Relaxed structures: SnGe3Se3Te

In SnGe3Se3Te, every Ge atom was replaced by Cd, Hg or Pb. Each began in the structure of SnGe3Se3Te, and the atoms and the lattice relaxed within its symmetry.

SnGe3Se3Te (Pm), relaxed in rev-vdW-DF2 (VASP):
{"group": "Pm", "cell": {"a": 4.476, "b": 4.035, "c": 11.344, "beta": 90.45}, "sites": [["Ge", "1a", 0.6359, 0, 0.3884], ["Ge", "1b", 0.0722, 0.5, 0.1366], ["Ge", "1b", 0.3882, 0.5, 0.6182], ["Se", "1a", 0.0074, 0, 0.6339], ["Se", "1b", 0.0086, 0.5, 0.3599], ["Se", "1b", 0.4811, 0.5, 0.8418], ["Sn", "1a", 0.9084, 0, 0.8777], ["Te", "1a", 0.4982, 0, 0.1435]]}

SnCd3Se3Te (Pm), held on the lattice of SnGe3Se3Te, relaxed in rev-vdW-DF2 (VASP):
{"group": "Pm", "cell": {"a": 4.459, "b": 4.04, "c": 11.43, "beta": 90.78}, "sites": [["Cd", "1a", 0.8077, 0, 0.3838], ["Cd", "1b", 0.2277, 0.5, 0.621], ["Cd", "1b", 0.2405, 0.5, 0.1299], ["Se", "1a", 0.7449, 0, 0.6187], ["Se", "1b", 0.2539, 0.5, 0.3831], ["Se", "1b", 0.262, 0.5, 0.8669], ["Sn", "1a", 0.7222, 0, 0.863], ["Te", "1a", 0.741, 0, 0.1336]]}
